Relaxed structures: ZrV2SnSe8

Sheets with different numbers of (100) layers were taken from layered ZrV2SnSe8, stacked as in the bulk. Indices refer to the conventional cell of the ordered crystal (C2). Each sheet stands free in vacuum, and its atoms and in-plane lattice relaxed.

ZrV2SnSe8 (C2), spin-polarized, relaxed in rVV10:
{"group": "C2", "cell": {"a": 12.036, "b": 7.526, "c": 6.359, "beta": 90.04}, "sites": [["Se", "4c", 0.1231, 0.7626, 0.179], ["Se", "4c", 0.1285, 0.9873, 0.6756], ["Se", "4c", 0.1321, 0.224, 0.1563], ["Se", "4c", 0.1326, 0.5136, 0.6419], ["Sn", "2a", 0, 0.4924, 0], ["V", "2a", 0, 0.9938, 0], ["V", "2b", 0, 0.7816, 0.5], ["Zr", "2b", 0, 0.2572, 0.5]]}

A sheet of ZrV2SnSe8 (C2), 1 layer, spin-polarized, relaxed in r2SCAN+D3(BJ):
12
Lattice="6.2193 0 0 0 7.3641 0 0 0 16.1901" pbc="T T F"
Se 2.177 3.567 6.507
Se 5.25 5.694 6.519
Se 2.027 0.087 6.562
Se 5.125 1.783 6.603
V 0 0.078 8.095
V 3.11 1.629 8.095
Sn 0 3.732 8.095
Zr 3.11 5.438 8.095
Se 4.192 0.087 9.628
Se 1.094 1.783 9.587
Se 4.042 3.567 9.683
Se 0.969 5.694 9.671

A sheet of ZrV2SnSe8 (C2), 1 layer, spin-polarized, relaxed in rVV10:
12
Lattice="6.2916 0 0 0 7.4778 0 0 0 16.1901" pbc="T T F"
Se 2.055 0.098 6.533
Se 2.226 3.628 6.471
Se 5.308 5.814 6.493
Se 5.164 1.793 6.586
V 0 0.076 8.095
V 3.146 1.607 8.095
Sn 0 3.799 8.095
Zr 3.146 5.503 8.095
Se 1.127 1.793 9.604
Se 4.237 0.098 9.658
Se 4.065 3.628 9.719
Se 0.983 5.814 9.698

A sheet of ZrV2SnSe8 (C2), 2 layers, spin-polarized, relaxed in r2SCAN+D3(BJ):
24
Lattice="6.2824 0 0 0 7.3651 0 0 0 22.2025" pbc="T T F"
Se 2.104 0.124 6.52
Se 2.211 3.553 6.474
Se 5.314 5.727 6.485
Se 5.166 1.76 6.65
V 0.227 0.088 7.999
Sn 0.001 3.742 7.994
Zr 3.175 5.398 8.018
V 3.15 1.625 8.237
Se 4.247 0.07 9.584
Se 1.092 1.803 9.572
Se 0.985 5.671 9.579
Se 4.082 3.583 9.659
Se 2.196 7.265 12.543
Se 5.293 1.989 12.624
Se 2.03 3.752 12.619
Se 5.186 5.485 12.631
V 3.128 5.308 13.965
Sn 6.277 0.059 14.208
Zr 3.103 1.715 14.184
V 6.051 3.771 14.204
Se 1.111 5.443 15.553
Se 0.963 2.044 15.717
Se 4.174 3.806 15.683
Se 4.067 7.235 15.729

A sheet of ZrV2SnSe8 (C2), 2 layers, spin-polarized, relaxed in rVV10:
24
Lattice="6.4252 0 0 0 7.4802 0 0 0 22.2025" pbc="T T F"
Se 2.367 3.616 6.444
Se 2.187 0.139 6.516
Se 5.43 5.912 6.495
Se 5.287 1.686 6.672
Sn 0.014 3.799 7.907
V 0.349 0.084 8.022
Zr 3.254 5.477 8.05
V 3.237 1.65 8.307
Se 1.112 1.803 9.595
Se 1.003 5.787 9.594
Se 4.34 0.073 9.653
Se 4.119 3.636 9.719
Se 2.081 3.813 12.55
Se 2.302 7.376 12.483
Se 5.417 2.046 12.608
Se 5.309 5.543 12.608
V 3.183 5.39 13.896
Zr 3.166 1.737 14.152
V 6.071 3.824 14.18
Sn 6.407 0.059 14.296
Se 1.133 5.426 15.53
Se 0.99 2.171 15.707
Se 4.233 3.879 15.687
Se 4.053 7.356 15.759
